Relaxed structures: Mn2Fe3Ga3

In Mn2Fe3Ga3, every Ga atom was replaced by Al, Zn, In or Sn. Each began in the structure of Mn2Fe3Ga3, and the atoms and the lattice relaxed within its symmetry.

Mn2Fe3Sn3 (Pmmm), held on the lattice of Mn2Fe3Ga3, spin-polarized, relaxed in r2SCAN (VASP):
{"group": "Pmmm", "cell": {"a": 3.635, "b": 3.691, "c": 7.727}, "sites": [["Fe", "1b", 0.5, 0, 0], ["Fe", "1d", 0.5, 0, 0.5], ["Fe", "1e", 0, 0.5, 0], ["Mn", "2q", 0, 0, 0.2404], ["Sn", "1g", 0, 0.5, 0.5], ["Sn", "2t", 0.5, 0.5, 0.2272]]}
